Computed properties of NaCrSe2 (R3m)

The starting structure is a calculated one from the Alexandria database (agm005111265).

How was it computed?
r2SCAN: meta-GGA DFT (our DFT code), gave the structure
HSE06: hybrid DFT (VASP), at the r2SCAN geometry
PBEsol: plane-wave DFT (our DFT code), relaxed for itself

Computing times, on virtual CPUs of a shared AMD EPYC server
Method | k-points | One run
r2SCAN (our DFT code) | 9×9×9 | 92 s on 1 CPU
r2SCAN (VASP) | 9×9×9 | not given
PBEsol (our DFT code) | 9×9×9 | 52 s on 1 CPU
r2SCAN+SOC (VASP) | 9×9×9 | not given
r2SCAN+rVV10 (our DFT code) | 9×9×9 | 46 s on 1 CPU
rMS-RPBEl (VASP) | 9×9×9 | not given
HSE03 (VASP) | 5×5×5 | not given
HSE06 (VASP) | 5×5×5 | not given
PBEsol+DMFT (w2dynamics) | 10×10×10 | not given
One run is the wall time to compute the 4-atom cell from scratch, at fixed geometry with those k-points, plus any analysis of its bands, orbitals and charges, which differs between methods. DMFT's k-points and times are for primitive cells, which can have fewer atoms, and one run covers its bands and all the iterations of its loop.

Bulk NaCrSe2 was computed with parallel spins. At its relaxed geometry under PBEsol, the lower of two antiparallel starts ends within 15 meV per magnetic atom, so the true order is left open.

Where are the atoms?
The crystal is trigonal (R3m). Its primitive cell in POSCAR format:
NaCrSe2
1.0
1.8727 3.2436 0
-1.8727 3.2436 0
0 -2.1624 6.9098
Na Cr Se
1 1 2
Direct
0.0001 0.0001 0.0003
0.8324 0.8324 0.4971
0.4327 0.4327 0.2981
0.2323 0.2323 0.697

Na has 6 Se at 2.99 to 3.01 Å; Cr has 6 Se at 2.56 to 2.57 Å.

What does the calculation predict?
Property | r2SCAN | HSE06 | PBEsol
Band gap (eV) | 1.00 | 1.34 | 0.67
Formation energy (eV/atom) | −1.087 | n/a | −0.754
Spin moment per atom (μB) | 0.75 | 0.75 | 0.75
Volume per atom (Å³) | 20.99 | n/a | 20.37
Bulk modulus (GPa) | n/a | n/a | 53
Harmonic-mean electron mass (m_e) | 0.420 | n/a | 0.350

In r2SCAN the valence edge is mainly Se p; the conduction edge is mainly Cr d. In VASP, r2SCAN gives a band gap of 0.91 eV. Dynamical mean-field theory (PBEsol+DMFT in w2dynamics; U = 4.5 eV and J = 0.7 eV on Cr d; a static U of 3 eV on Se p) describes the paramagnet at 600 K. Such results depend on U and J, and a gap is typically 0.6 eV off. The paramagnet is an insulator, whose states are 51% Cr d just below the gap and 52% just above. It has a gap of about 1.1 eV and unscreened d moments of up to 3.2 μB.

What is known of its stability?
At 0 K, PBEsol finds no imaginary vibration at the zone centre.